Relaxed structures: C7H6ClN3O4S2

In C7H6ClN3O4S2, every Cl atom was replaced by F, Br or I. Each began in the structure of C7H6ClN3O4S2, and the atoms and the lattice relaxed within its symmetry.

C7H6ClN3O4S2 (P1), relaxed in r2SCAN+D3(BJ) (our DFT code):
23
Lattice="0.7899 -4.7815 0.0186 6.3197 0.0104 -0.0105 2.3929 -0.5252 8.5083" pbc="T T T"
Cl 2.907 -3.083 0.344
S 6.551 -4.742 1.316
O 4.578 -0.771 1.284
O 6.42 -3.32 1.493
H 6.925 -1.498 2.419
N 6.705 -0.507 2.496
H 1.979 -4.708 2.744
H 4.8 -2.767 2.958
C 4.146 -2.607 3.809
N 3.137 -3.41 3.968
H 5.352 -1.097 4.373
O 7.189 -2.564 4.516
N 4.49 -1.584 4.607
S 2.031 -3.179 5.133
O 8.124 -4.419 5.798
C 3.883 -1.313 5.817
C 2.766 -2.045 6.233
H 6.079 -4.562 6.37
C 5.19 -5.102 6.667
C 8.497 -1.781 7.453
H 7.629 -2.343 7.772
C 4.589 -4.843 7.884
C 2.675 -0.792 8.284

C7H6FN3O4S2 (P1), relaxed in rVV10 (our DFT code):
23
Lattice="0.8701 -4.7772 0.0362 6.1755 -0.1237 -0.1706 2.1349 -0.6459 8.6055" pbc="T T T"
F 2.758 -3.428 0.307
O 4.316 -0.923 1.04
S 6.392 -4.893 1.13
O 6.286 -3.447 1.292
H 6.677 -1.676 2.233
N 6.45 -0.677 2.332
H 1.968 -4.741 2.738
H 4.741 -2.717 2.998
N 3.073 -3.448 3.946
C 4.073 -2.607 3.852
O 6.925 -2.789 4.319
H 5.263 -1.107 4.534
N 4.388 -1.613 4.717
S 1.922 -3.275 5.11
O 7.869 -4.699 5.569
C 3.74 -1.399 5.93
C 2.607 -2.159 6.283
H 5.998 -4.653 6.643
C 5.09 -5.208 6.866
C 8.114 -2.063 7.318
H 7.224 -2.634 7.583
C 4.412 -5.005 8.054
C 2.387 -0.953 8.36

C7H6FN3O4S2 (P1), relaxed in r2SCAN+D3(BJ)-ATM (our DFT code):
23
Lattice="0.8832 -4.7657 0.0423 6.2088 -0.1339 -0.1545 2.169 -0.6551 8.5782" pbc="T T T"
F 2.76 -3.462 0.323
S 6.453 -4.901 1.14
O 4.382 -0.935 1.051
O 6.347 -3.474 1.299
H 6.71 -1.674 2.238
N 6.493 -0.682 2.309
H 1.976 -4.726 2.716
H 4.79 -2.734 3.033
N 3.097 -3.416 3.949
C 4.113 -2.612 3.87
O 7.01 -2.773 4.311
H 5.317 -1.152 4.573
N 4.437 -1.636 4.735
S 1.953 -3.246 5.082
O 7.927 -4.662 5.546
C 3.772 -1.41 5.926
C 2.627 -2.148 6.253
H 6.048 -4.682 6.657
C 5.137 -5.224 6.868
C 8.166 -2.062 7.294
H 7.274 -2.621 7.547
C 4.453 -5.019 8.043
C 2.411 -0.964 8.328

C7H6BrN3O4S2 (P1), relaxed in rVV10 (Quantum ESPRESSO):
23
Lattice="0.7633 -4.7864 0.0027 6.4134 0.0618 0.0536 2.5106 -0.463 8.5367" pbc="T T T"
Br 3.024 -2.911 0.338
S 6.649 -4.658 1.39
O 4.67 -0.677 1.39
O 6.532 -3.213 1.579
H 7.072 -1.44 2.507
N 6.837 -0.439 2.611
H 1.999 -4.684 2.795
H 4.838 -2.803 2.942
C 4.19 -2.623 3.807
N 3.169 -3.426 3.989
H 5.428 -1.091 4.315
O 7.304 -2.47 4.635
N 4.561 -1.581 4.588
S 2.069 -3.15 5.193
C 3.976 -1.277 5.812
O 8.25 -4.339 5.962
H 6.18 -4.527 6.302
C 2.852 -1.993 6.267
C 5.279 -5.054 6.627
C 8.701 -1.658 7.565
C 4.7 -4.767 7.858
H 7.826 -2.216 7.905
C 2.814 -0.706 8.311

C7H6BrN3O4S2 (P1), relaxed in r2SCAN+D3(BJ)-ATM (our DFT code):
23
Lattice="0.7717 -4.7911 0.0193 6.4462 0.0556 0.0665 2.5413 -0.4927 8.5402" pbc="T T T"
Br 3.013 -2.963 0.364
S 6.7 -4.691 1.41
O 4.747 -0.715 1.398
O 6.567 -3.27 1.597
H 7.107 -1.437 2.506
N 6.885 -0.446 2.581
H 2.006 -4.697 2.766
H 4.876 -2.825 3.001
C 4.227 -2.638 3.851
N 3.203 -3.418 4.027
H 5.465 -1.138 4.379
O 7.404 -2.463 4.639
N 4.598 -1.607 4.628
S 2.104 -3.14 5.19
C 4 -1.3 5.834
O 8.298 -4.314 5.958
C 2.873 -2.003 6.267
H 6.206 -4.574 6.351
C 5.312 -5.095 6.666
C 8.756 -1.679 7.571
C 4.729 -4.815 7.886
H 7.888 -2.231 7.905
C 2.836 -0.739 8.313

C7H6IN3O4S2 (P1), relaxed in rVV10 (our DFT code):
23
Lattice="0.7421 -4.8041 0.0103 6.6038 0.1207 0.1297 2.6819 -0.439 8.6007" pbc="T T T"
I 3.143 -2.778 0.393
S 6.841 -4.595 1.474
O 4.893 -0.61 1.496
O 6.711 -3.153 1.671
H 7.305 -1.345 2.58
N 7.069 -0.349 2.672
H 2.012 -4.673 2.788
H 5.011 -2.932 3.082
C 4.347 -2.702 3.918
N 3.292 -3.459 4.093
H 5.629 -1.204 4.421
O 7.652 -2.31 4.701
N 4.74 -1.649 4.675
S 2.164 -3.095 5.247
C 4.128 -1.279 5.869
O 8.445 -4.186 6.118
H 6.342 -4.576 6.348
C 2.973 -1.946 6.314
C 5.427 -5.071 6.677
C 9.021 -1.526 7.685
C 4.848 -4.745 7.902
H 8.141 -2.066 8.024
C 2.973 -0.646 8.351

C7H6IN3O4S2 (P1), relaxed in r2SCAN+D3(BJ)-ATM (our DFT code):
23
Lattice="0.735 -4.8016 0.0254 6.6157 0.1319 0.1438 2.7047 -0.4583 8.5988" pbc="T T T"
I 3.131 -2.819 0.412
S 6.862 -4.598 1.497
O 4.946 -0.616 1.502
O 6.726 -3.178 1.691
H 7.317 -1.331 2.586
N 7.095 -0.34 2.652
H 2.006 -4.677 2.773
H 5.009 -2.93 3.114
C 4.349 -2.698 3.945
N 3.3 -3.44 4.128
H 5.627 -1.219 4.447
O 7.706 -2.286 4.727
N 4.742 -1.651 4.693
S 2.183 -3.08 5.254
C 4.135 -1.287 5.879
O 8.469 -4.142 6.127
C 2.985 -1.949 6.317
H 6.338 -4.596 6.372
C 5.43 -5.089 6.699
C 9.056 -1.526 7.7
C 4.859 -4.773 7.921
H 8.183 -2.064 8.04
C 2.996 -0.671 8.354
